Relaxed structures: Sn3Si13

One point defect at a time was put into Sn3Si13: Sn-on-Si antisite (site 3 of 13); Si vacancy (site 13 of 13). The perfect cell has 48 atoms. Its lattice was held, and the atoms relaxed.

A neutral Sn-on-Si antisite (site 3 of 13) in Sn3Si13 (Cm), 48-atom cell, relaxed in PBEsol:
48
Lattice="5.9717 -3.4478 -0.0005 5.9716 3.4475 -0.0002 -1.9921 1.1502 26.1641" pbc="T T T"
Si 3.945 -2.278 1.377
Si 5.971 1.108 1.377
Si 2.026 1.17 1.378
Sn 0 0 2.24
Sn 3.981 0 2.438
Sn 7.962 0 2.438
Sn -0.001 0 4.995
Si 3.981 0 5.036
Si 7.962 0 5.036
Si 2.118 -1.223 5.815
Si 5.971 -1.001 5.814
Si 3.852 2.224 5.815
Si 2.009 -1.16 8.16
Si 5.971 -1.128 8.159
Si 3.962 2.288 8.16
Si 3.991 -2.304 8.877
Si 1.98 1.144 8.878
Si 5.971 1.161 8.878
Sn 3.99 -2.304 11.458
Sn 1.979 1.144 11.46
Sn 5.971 1.161 11.46
Si -0.002 0.001 12.484
Si 3.98 0 12.454
Si 7.962 0.001 12.454
Si -0.002 0.001 14.811
Si 3.98 0 14.79
Si 7.962 0.001 14.789
Si 1.991 -1.149 15.516
Si 5.972 -1.145 15.516
Si 3.978 2.296 15.516
Si 1.99 -1.149 17.848
Si 5.974 -1.145 17.848
Si 3.978 2.294 17.848
Sn 3.982 -2.299 18.846
Sn 1.988 1.149 18.86
Sn 5.971 1.151 18.86
Si 3.981 -2.298 21.424
Si 1.989 1.149 21.443
Si 5.971 1.15 21.442
Si -0.008 0.004 22.147
Si 3.979 -0.006 22.145
Si 7.966 0.004 22.145
Si -0.01 0.006 24.496
Si 3.98 -0.01 24.495
Si 7.971 0.005 24.495
Si 1.973 -1.139 25.208
Si 5.986 -1.139 25.208
Si 3.979 2.28 25.208

A neutral Si vacancy (site 13 of 13) in Sn3Si13 (Cm), 48-atom cell, relaxed in PBEsol:
47
Lattice="5.9717 -3.4478 -0.0005 5.9716 3.4475 -0.0002 -1.9921 1.1502 26.1641" pbc="T T T"
Si 3.934 -2.271 1.14
Si 1.991 1.093 1.14
Si 6.021 1.177 1.14
Sn -0.019 0.011 2.257
Sn 4.001 0.011 2.255
Sn 7.962 -0.023 2.255
Si -0.011 0.006 4.895
Si 3.992 0.006 4.892
Si 7.962 -0.013 4.892
Si 1.991 -1.15 5.633
Si 5.971 -1.148 5.662
Si 3.98 2.298 5.662
Si 1.991 -1.15 8.031
Si 5.971 -1.148 8.049
Si 3.98 2.298 8.049
Si 3.981 -2.298 8.802
Si 1.988 1.146 8.802
Si 5.973 1.153 8.802
Sn 3.984 -2.3 11.433
Sn 1.984 1.145 11.433
Sn 5.972 1.157 11.432
Si -0.002 0.001 12.502
Si 3.981 0.001 12.473
Si 7.961 -0.001 12.473
Si 3.981 0.001 14.838
Si 7.961 0 14.838
Si -0.002 0.001 14.876
Si 2.001 -1.155 15.611
Si 5.971 -1.136 15.613
Si 3.969 2.292 15.613
Si 2.019 -1.166 17.977
Si 5.971 -1.115 17.978
Si 3.951 2.282 17.979
Sn 4.029 -2.326 19.06
Sn 1.941 1.121 19.06
Sn 5.971 1.206 19.06
Si 4.086 -2.359 21.691
Si 1.882 1.089 21.691
Si 5.97 1.273 21.691
Si 3.979 0.001 22.179
Si 7.96 0.001 22.179
Si -0.002 0.001 23.101
Si 3.98 0 24.504
Si 7.961 0.001 24.504
Si 1.87 -1.08 24.956
Si -0.001 2.162 24.955
Si 4.099 2.367 24.955
